Relaxed structures: PdCu5Zn6

In PdCu5Zn6, one Zn atom in 18 (next to 6 Cu, 2 Pd and 4 Zn) was replaced by Li, In or Au. All runs used one cell of 36 atoms, in which the atoms and the lattice relaxed.

PdCu5Zn6 (C2/m), relaxed in PBEsol:
{"group": "C2/m", "cell": {"a": 3.816, "b": 11.441, "c": 6.921, "beta": 90.17}, "sites": [["Cu", "2c", 0, 0, 0.5], ["Cu", "4g", 0, 0.3287, 0], ["Cu", "4h", 0, 0.3319, 0.5], ["Pd", "2a", 0, 0, 0], ["Zn", "4i", 0.0001, 0.5, 0.2562], ["Zn", "8j", 0.0001, 0.1675, 0.746]]}

Li substituting for Zn (next to 6 Cu, 2 Pd and 4 Zn) in PdCu5Zn6 (C2/m), 1 in 18, relaxed in PBEsol:
36
Lattice="-3.7428 0 -6.9949 -5.6855 -5.7075 -0.0484 -5.6855 5.7075 -0.0484" pbc="T T T"
Cu -11.324 -3.749 -7.054
Pd -15.105 0 -7.083
Cu -11.324 3.749 -7.054
Cu -7.536 -3.753 -7.025
Cu -7.536 3.753 -7.025
Zn -9.441 -3.794 -5.277
Zn -11.334 -1.905 -5.289
Zn -7.546 -1.906 -5.266
Zn -13.225 0 -5.262
Zn -9.44 0 -5.26
Zn -5.656 0 -5.254
Zn -11.334 1.905 -5.289
Zn -7.546 1.906 -5.266
Zn -9.441 3.794 -5.277
Cu -9.451 -1.921 -3.561
Cu -11.346 0 -3.571
Cu -9.451 1.921 -3.561
Cu -7.557 -3.789 -3.55
Cu -5.663 -1.92 -3.535
Cu -7.554 0 -3.542
Cu -3.771 0 -3.52
Cu -5.663 1.92 -3.535
Cu -7.557 3.789 -3.55
Zn -9.476 0 -1.865
Zn -5.688 -3.811 -1.816
Zn -7.569 -1.923 -1.833
Zn -3.764 -1.898 -1.802
Zn -5.663 0 -1.836
Li -1.883 0 -1.769
Zn -7.569 1.923 -1.833
Zn -3.764 1.898 -1.802
Zn -5.688 3.811 -1.816
Cu -5.683 -1.956 -0.054
Pd -7.583 0 -0.071
Cu -5.683 1.956 -0.054
Pd -3.795 0 -0.038

Li substituting for Zn (next to 6 Cu, 2 Pd and 4 Zn) in PdCu5Zn6 (C2/m), 1 in 18, relaxed in r2SCAN (doubtful: it relaxed to a cell whose proportions differ from the given one's by over 8%):
36
Lattice="-3.9125 0 -6.459 -5.9483 -5.9836 -0.0419 -5.9483 5.9836 -0.0419" pbc="T T T"
Cu -11.845 -3.938 -6.496
Pd -15.797 0 -6.537
Pd -7.896 0 -6.486
Cu -11.845 3.938 -6.496
Zn -9.87 -3.971 -4.87
Zn -11.859 -1.991 -4.871
Zn -7.894 -2.011 -4.856
Zn -13.825 0 -4.85
Zn -5.914 0 -4.852
Zn -11.859 1.991 -4.871
Zn -7.894 2.011 -4.856
Zn -9.87 3.971 -4.87
Zn -9.885 0 -4.836
Cu -7.908 -3.986 -3.276
Cu -9.889 -2.012 -3.28
Cu -5.917 -2.008 -3.269
Cu -11.88 0 -3.276
Cu -7.902 0 -3.27
Cu -3.934 0 -3.256
Cu -9.889 2.012 -3.28
Cu -5.917 2.008 -3.269
Cu -7.908 3.986 -3.276
Zn -5.953 -3.983 -1.675
Zn -7.913 -2.025 -1.699
Zn -3.938 -1.994 -1.664
Zn -9.908 0 -1.728
Zn -5.921 0 -1.717
Zn -7.913 2.025 -1.699
Zn -3.938 1.994 -1.664
Zn -5.953 3.983 -1.675
Li -1.976 0 -1.618
Pd -7.925 0 -0.078
Cu -3.965 -3.958 -0.035
Cu -5.947 -2.025 -0.048
Cu -5.947 2.025 -0.048
Cu -3.965 3.958 -0.035

In substituting for Zn (next to 6 Cu, 2 Pd and 4 Zn) in PdCu5Zn6 (C2/m), 1 in 18, relaxed in PBEsol:
36
Lattice="-3.9663 0 -6.3607 -6.0246 -6.0462 -0.0452 -6.0246 6.0462 -0.0452" pbc="T T T"
Cu -11.983 -3.931 -6.399
Cu -10.013 -2.043 -6.401
Pd -15.938 0 -6.399
Pd -12.023 0 -6.354
Cu -10.013 2.043 -6.401
Cu -11.983 3.931 -6.399
Cu -7.972 -4.028 -6.345
Cu -7.972 4.028 -6.345
Zn -10.013 -4.001 -4.786
Zn -12 -2.038 -4.776
Zn -7.996 -2 -4.836
Zn -9.976 0 -4.8
Zn -6.024 0 -4.819
Zn -12 2.038 -4.776
Zn -7.996 2 -4.836
Zn -10.013 4.001 -4.786
Zn -14.013 0 -4.718
Cu -8.013 -3.879 -3.264
Cu -9.981 -2.005 -3.252
Cu -11.891 0 -3.296
Cu -9.981 2.005 -3.252
Cu -8.013 3.879 -3.264
Cu -6.027 -1.993 -3.225
Cu -8.004 0 -3.248
Cu -4.134 0 -3.233
Cu -6.027 1.993 -3.225
Zn -5.97 -3.989 -1.658
Zn -9.994 0 -1.687
Zn -6.077 0 -1.657
In -1.976 0 -1.688
Zn -5.97 3.989 -1.658
Zn -4.032 -2.08 -1.64
Zn -8.027 -1.994 -1.645
Zn -8.027 1.994 -1.645
Zn -4.032 2.08 -1.64
Pd -4.082 0 -0.071

In substituting for Zn (next to 6 Cu, 2 Pd and 4 Zn) in PdCu5Zn6 (C2/m), 1 in 18, relaxed in r2SCAN (doubtful: it relaxed to a cell whose proportions differ from the given one's by over 8%):
36
Lattice="-4.105 0 -6.0742 -6.2151 -6.2242 -0.0557 -6.2151 6.2242 -0.0557" pbc="T T T"
Cu -12.387 -4.036 -6.099
Cu -14.435 -2.067 -6.128
Pd -16.448 0 -6.112
Pd -12.382 0 -6.136
Cu -14.435 2.067 -6.128
Cu -12.387 4.036 -6.099
Zn -10.331 -4.088 -4.603
Zn -12.38 -2.071 -4.576
Zn -8.276 -2.067 -4.62
Zn -14.426 0 -4.562
Zn -10.328 0 -4.57
Zn -6.242 0 -4.597
Zn -12.38 2.071 -4.576
Zn -8.276 2.067 -4.62
Zn -10.331 4.088 -4.603
Cu -8.274 -4.033 -3.145
Cu -10.32 -2.06 -3.094
Cu -6.208 -2.069 -3.105
Cu -12.294 0 -3.127
Cu -8.283 0 -3.104
Cu -4.232 0 -3.125
Cu -10.32 2.06 -3.094
Cu -6.208 2.069 -3.105
Cu -8.274 4.033 -3.145
Zn -6.252 0 -1.651
Zn -6.181 -4.101 -1.57
Zn -8.277 -2.076 -1.608
Zn -4.154 -2.135 -1.569
Zn -10.317 0 -1.619
In -2.052 0 -1.566
Zn -8.277 2.076 -1.608
Zn -4.154 2.135 -1.569
Zn -6.181 4.101 -1.57
Cu -6.243 -2.06 -0.074
Pd -4.252 0 -0.069
Cu -6.243 2.06 -0.074

In substituting for Zn (next to 6 Cu, 2 Pd and 4 Zn) in PdCu5Zn6 (C2/m), 1 in 18, relaxed in HSE06 (doubtful: it relaxed to a cell whose proportions differ from the given one's by over 8%):
36
Lattice="-4.186 0 -6.0861 -6.3342 -6.3421 -0.0582 -6.3342 6.3421 -0.0582" pbc="T T T"
Pd -12.622 0 -6.161
Cu -12.63 -4.125 -6.117
Cu -14.717 -2.103 -6.148
Pd -16.774 0 -6.134
Cu -14.717 2.103 -6.148
Cu -12.63 4.125 -6.117
Zn -10.53 -4.179 -4.627
Zn -12.623 -2.101 -4.606
Zn -8.437 -2.1 -4.63
Zn -14.708 0 -4.603
Zn -10.529 0 -4.594
Zn -6.356 0 -4.605
Zn -12.623 2.101 -4.606
Zn -8.437 2.1 -4.63
Zn -10.53 4.179 -4.627
Cu -8.433 -4.115 -3.147
Cu -10.528 -2.115 -3.102
Cu -6.321 -2.124 -3.109
Cu -12.543 0 -3.142
Cu -8.441 0 -3.107
Cu -4.299 0 -3.127
Cu -10.528 2.115 -3.102
Cu -6.321 2.124 -3.109
Cu -8.433 4.115 -3.147
Zn -6.304 -4.193 -1.565
Zn -4.229 -2.158 -1.56
Zn -8.437 -2.107 -1.609
Zn -10.521 0 -1.619
Zn -6.362 0 -1.64
In -2.09 0 -1.561
Zn -8.437 2.107 -1.609
Zn -4.229 2.158 -1.56
Zn -6.304 4.193 -1.565
Cu -6.359 -2.092 -0.079
Pd -4.319 0 -0.062
Cu -6.359 2.092 -0.079

Au substituting for Zn (next to 6 Cu, 2 Pd and 4 Zn) in PdCu5Zn6 (C2/m), 1 in 18, relaxed in PBEsol:
36
Lattice="-3.8299 0 -6.7321 -5.8404 -5.8452 -0.035 -5.8404 5.8452 -0.035" pbc="T T T"
Cu -11.615 -3.859 -6.771
Cu -11.615 3.859 -6.771
Cu -7.723 -3.849 -6.748
Pd -11.631 0 -6.746
Pd -7.776 0 -6.719
Cu -7.723 3.849 -6.748
Pd -3.771 0 -6.63
Zn -9.695 -3.851 -5.055
Zn -11.622 -1.983 -5.083
Zn -7.745 -1.949 -5.065
Zn -9.675 0 -5.059
Zn -7.745 1.949 -5.065
Zn -11.622 1.983 -5.083
Zn -9.695 3.851 -5.055
Zn -13.559 0 -5.001
Zn -5.823 0 -5.041
Cu -11.547 0 -3.498
Cu -3.953 0 -3.45
Cu -7.748 -3.783 -3.442
Cu -9.7 -1.951 -3.393
Cu -5.816 -1.959 -3.373
Cu -7.764 0 -3.396
Cu -9.7 1.951 -3.393
Cu -5.816 1.959 -3.373
Cu -7.748 3.783 -3.442
Zn -9.721 0 -1.754
Au -1.913 0 -1.834
Zn -5.822 -3.913 -1.731
Zn -7.776 -1.949 -1.728
Zn -3.87 -1.946 -1.734
Zn -5.841 0 -1.747
Zn -7.776 1.949 -1.728
Zn -3.87 1.946 -1.734
Zn -5.822 3.913 -1.731
Cu -5.844 -1.999 -0.059
Cu -5.844 1.999 -0.059

Au substituting for Zn (next to 6 Cu, 2 Pd and 4 Zn) in PdCu5Zn6 (C2/m), 1 in 18, relaxed in r2SCAN:
36
Lattice="-3.8974 0 -6.6016 -5.9352 -5.9465 -0.039 -5.9352 5.9465 -0.039" pbc="T T T"
Cu -11.808 -3.929 -6.643
Cu -7.857 -3.918 -6.61
Pd -11.824 0 -6.621
Pd -7.905 0 -6.602
Cu -11.808 3.929 -6.643
Cu -7.857 3.918 -6.61
Pd -3.841 0 -6.484
Zn -9.859 -3.913 -4.955
Zn -11.811 -2.018 -4.99
Zn -7.875 -1.975 -4.971
Zn -9.83 0 -4.975
Zn -11.811 2.018 -4.99
Zn -7.875 1.975 -4.971
Zn -9.859 3.913 -4.955
Zn -13.78 0 -4.904
Zn -5.932 0 -4.939
Cu -7.875 -3.841 -3.39
Cu -11.721 0 -3.446
Cu -4.028 0 -3.389
Cu -7.875 3.841 -3.39
Cu -9.859 -1.976 -3.331
Cu -5.916 -1.994 -3.308
Cu -7.901 0 -3.325
Cu -9.859 1.976 -3.331
Cu -5.916 1.994 -3.308
Au -1.938 0 -1.821
Zn -5.92 -3.986 -1.703
Zn -7.906 -1.985 -1.696
Zn -3.93 -1.984 -1.71
Zn -9.885 0 -1.716
Zn -5.939 0 -1.722
Zn -7.906 1.985 -1.696
Zn -3.93 1.984 -1.71
Zn -5.92 3.986 -1.703
Cu -5.935 -2.034 -0.07
Cu -5.935 2.034 -0.07

Au substituting for Zn (next to 6 Cu, 2 Pd and 4 Zn) in PdCu5Zn6 (C2/m), 1 in 18, relaxed in HSE12s (doubtful: it relaxed to a cell whose proportions differ from the given one's by over 8%):
36
Lattice="-4.0297 0 -6.5114 -6.1243 -6.1418 -0.0458 -6.1243 6.1418 -0.0458" pbc="T T T"
Cu -12.193 -4.086 -6.566
Cu -12.193 4.086 -6.566
Cu -8.123 -4.061 -6.524
Pd -12.213 0 -6.542
Pd -8.158 0 -6.505
Cu -8.123 4.061 -6.524
Pd -3.973 0 -6.392
Zn -12.19 -2.075 -4.956
Zn -12.19 2.075 -4.956
Zn -10.18 -4.053 -4.908
Zn -8.133 -2.033 -4.917
Zn -14.23 0 -4.866
Zn -10.156 0 -4.938
Zn -6.119 0 -4.89
Zn -8.133 2.033 -4.917
Zn -10.18 4.053 -4.908
Cu -12.105 0 -3.411
Cu -8.127 -3.967 -3.349
Cu -10.185 -2.054 -3.287
Cu -6.104 -2.075 -3.262
Cu -8.157 0 -3.286
Cu -4.156 0 -3.338
Cu -10.185 2.054 -3.287
Cu -6.104 2.075 -3.262
Cu -8.127 3.967 -3.349
Au -2.003 0 -1.806
Zn -6.129 -4.146 -1.673
Zn -8.162 -2.042 -1.665
Zn -4.04 -2.02 -1.677
Zn -10.202 0 -1.686
Zn -6.129 0 -1.683
Zn -8.162 2.042 -1.665
Zn -4.04 2.02 -1.677
Zn -6.129 4.146 -1.673
Cu -6.115 -2.088 -0.087
Cu -6.115 2.088 -0.087

Au substituting for Zn (next to 6 Cu, 2 Pd and 4 Zn) in PdCu5Zn6 (C2/m), 1 in 18, relaxed in HSE06:
36
Lattice="-3.9985 0 -6.54 -6.0805 -6.0978 -0.0437 -6.0805 6.0978 -0.0437" pbc="T T T"
Cu -12.103 -4.049 -6.593
Pd -12.123 0 -6.563
Cu -12.103 4.049 -6.593
Cu -8.062 -4.031 -6.55
Pd -8.095 0 -6.538
Cu -8.062 4.031 -6.55
Pd -3.945 0 -6.421
Zn -12.101 -2.064 -4.967
Zn -10.076 0 -4.954
Zn -12.101 2.064 -4.967
Zn -10.106 -4.024 -4.922
Zn -8.073 -2.02 -4.936
Zn -14.127 0 -4.874
Zn -6.076 0 -4.906
Zn -8.073 2.02 -4.936
Zn -10.106 4.024 -4.922
Cu -8.067 -3.934 -3.362
Cu -12.01 0 -3.426
Cu -4.131 0 -3.351
Cu -8.067 3.934 -3.362
Cu -6.062 -2.054 -3.276
Cu -10.107 -2.037 -3.301
Cu -8.1 0 -3.299
Cu -10.107 2.037 -3.301
Cu -6.062 2.054 -3.276
Au -1.986 0 -1.817
Zn -6.079 -4.109 -1.684
Zn -8.104 -2.027 -1.673
Zn -4.015 -2.014 -1.687
Zn -10.129 0 -1.694
Zn -6.088 0 -1.692
Zn -8.104 2.027 -1.673
Zn -4.015 2.014 -1.687
Zn -6.079 4.109 -1.684
Cu -6.073 -2.078 -0.082
Cu -6.073 2.078 -0.082
